Relaxed structures: Mg4Rh2AuCu

One point defect at a time was put into Mg4Rh2AuCu: Mg vacancy (8-fold site); Mg vacancy (14-fold site); Rh vacancy. The perfect cell has 32 atoms. Its lattice was held, and the atoms relaxed.

A neutral Mg vacancy (8-fold site) in Mg4Rh2AuCu (R-3m), 32-atom cell, relaxed in r2SCAN:
{"group": "R3m", "cell": {"a": 8.85, "c": 21.706}, "sites": [["Au", "3a", 0, 0, 0.4997], ["Au", "9b", 0.009, 0.5045, 0.5014], ["Cu", "3a", 0, 0, 0.9943], ["Cu", "9b", 0.0001, 0.5001, 0.0003], ["Mg", "3a", 0, 0, 0.1232], ["Mg", "3a", 0, 0, 0.3733], ["Mg", "3a", 0, 0, 0.6263], ["Mg", "9b", 0.0007, 0.5004, 0.6265], ["Mg", "9b", 0.1668, 0.3336, 0.7066], ["Mg", "9b", 0.1671, 0.3341, 0.2106], ["Mg", "9b", 0.1677, 0.3354, 0.4569], ["Rh", "3a", 0, 0, 0.2517], ["Rh", "3a", 0, 0, 0.7512], ["Rh", "9b", 0.1683, 0.3367, 0.0825], ["Rh", "9b", 0.1718, 0.3436, 0.583]]}

A neutral Mg vacancy (8-fold site) in Mg4Rh2AuCu (R-3m), 32-atom cell, relaxed in PBEsol:
{"group": "R3m", "cell": {"a": 8.827, "c": 21.642}, "sites": [["Au", "3a", 0, 0, 0.4997], ["Au", "9b", 0.0101, 0.505, 0.5016], ["Cu", "3a", 0, 0, 0.9919], ["Cu", "9b", 0.1667, 0.3335, 0.3339], ["Mg", "3a", 0, 0, 0.1228], ["Mg", "3a", 0, 0, 0.3732], ["Mg", "3a", 0, 0, 0.6264], ["Mg", "9b", 0.1668, 0.3336, 0.9601], ["Mg", "9b", 0.1671, 0.3341, 0.2108], ["Mg", "9b", 0.1672, 0.3344, 0.7066], ["Mg", "9b", 0.1677, 0.3355, 0.4568], ["Rh", "3a", 0, 0, 0.2511], ["Rh", "3a", 0, 0, 0.7515], ["Rh", "9b", 0.1685, 0.3371, 0.0831], ["Rh", "9b", 0.1727, 0.3453, 0.5826]]}

A neutral Mg vacancy (14-fold site) in Mg4Rh2AuCu (R-3m), 32-atom cell, relaxed in r2SCAN:
{"group": "R3m", "cell": {"a": 8.85, "c": 21.706}, "sites": [["Au", "3a", 0, 0, 0.0031], ["Au", "9b", 0.1668, 0.3335, 0.3335], ["Cu", "3a", 0, 0, 0.4998], ["Cu", "9b", 0.1738, 0.3476, 0.832], ["Mg", "3a", 0, 0, 0.3768], ["Mg", "3a", 0, 0, 0.6231], ["Mg", "3a", 0, 0, 0.8734], ["Mg", "9b", 0.0001, 0.5, 0.8732], ["Mg", "9b", 0.167, 0.3339, 0.4602], ["Mg", "9b", 0.1671, 0.3341, 0.9563], ["Mg", "9b", 0.1677, 0.3353, 0.7108], ["Rh", "3a", 0, 0, 0.2438], ["Rh", "3a", 0, 0, 0.7492], ["Rh", "9b", 0.0031, 0.5015, 0.25], ["Rh", "9b", 0.0079, 0.5039, 0.752]]}

A neutral Mg vacancy (14-fold site) in Mg4Rh2AuCu (R-3m), 32-atom cell, relaxed in PBEsol:
{"group": "R3m", "cell": {"a": 8.827, "c": 21.642}, "sites": [["Au", "3a", 0, 0, 0.0032], ["Au", "9b", 0.1668, 0.3336, 0.3337], ["Cu", "3a", 0, 0, 0.4996], ["Cu", "9b", 0.1759, 0.3518, 0.8317], ["Mg", "3a", 0, 0, 0.3767], ["Mg", "3a", 0, 0, 0.6229], ["Mg", "3a", 0, 0, 0.8731], ["Mg", "9b", 0.1671, 0.3342, 0.2067], ["Mg", "9b", 0.1672, 0.3344, 0.9562], ["Mg", "9b", 0.1673, 0.3345, 0.4605], ["Mg", "9b", 0.1677, 0.3354, 0.7108], ["Rh", "3a", 0, 0, 0.2431], ["Rh", "3a", 0, 0, 0.7487], ["Rh", "9b", 0.0028, 0.5014, 0.2506], ["Rh", "9b", 0.0081, 0.5041, 0.7518]]}

A neutral Rh vacancy in Mg4Rh2AuCu (R-3m), 32-atom cell, relaxed in r2SCAN:
{"group": "R3m", "cell": {"a": 8.85, "c": 21.706}, "sites": [["Au", "3a", 0, 0, 0.5002], ["Au", "9b", 0.1675, 0.335, 0.8337], ["Cu", "3a", 0, 0, 0.0002], ["Cu", "9b", 0.0091, 0.5045, 0.9977], ["Mg", "3a", 0, 0, 0.1234], ["Mg", "3a", 0, 0, 0.3742], ["Mg", "3a", 0, 0, 0.6274], ["Mg", "3a", 0, 0, 0.8772], ["Mg", "9b", 0.0001, 0.5, 0.8768], ["Mg", "9b", 0.0012, 0.5006, 0.6267], ["Mg", "9b", 0.1675, 0.3351, 0.7067], ["Mg", "9b", 0.1679, 0.3358, 0.4562], ["Rh", "3a", 0, 0, 0.2521], ["Rh", "9b", 0.0013, 0.5006, 0.2511], ["Rh", "9b", 0.1668, 0.3335, 0.0831]]}

A neutral Rh vacancy in Mg4Rh2AuCu (R-3m), 32-atom cell, relaxed in PBEsol:
{"group": "R3m", "cell": {"a": 8.827, "c": 21.642}, "sites": [["Au", "3a", 0, 0, 0.5001], ["Au", "9b", 0.1681, 0.3361, 0.834], ["Cu", "3a", 0, 0, 0.0001], ["Cu", "9b", 0.0099, 0.5049, 0.9976], ["Mg", "3a", 0, 0, 0.1232], ["Mg", "3a", 0, 0, 0.3743], ["Mg", "3a", 0, 0, 0.6279], ["Mg", "3a", 0, 0, 0.8768], ["Mg", "9b", 0.0016, 0.5008, 0.6269], ["Mg", "9b", 0.1668, 0.3337, 0.2102], ["Mg", "9b", 0.167, 0.3341, 0.7067], ["Mg", "9b", 0.1686, 0.3371, 0.4559], ["Rh", "3a", 0, 0, 0.2519], ["Rh", "9b", 0.0011, 0.5006, 0.2507], ["Rh", "9b", 0.1668, 0.3336, 0.0834]]}
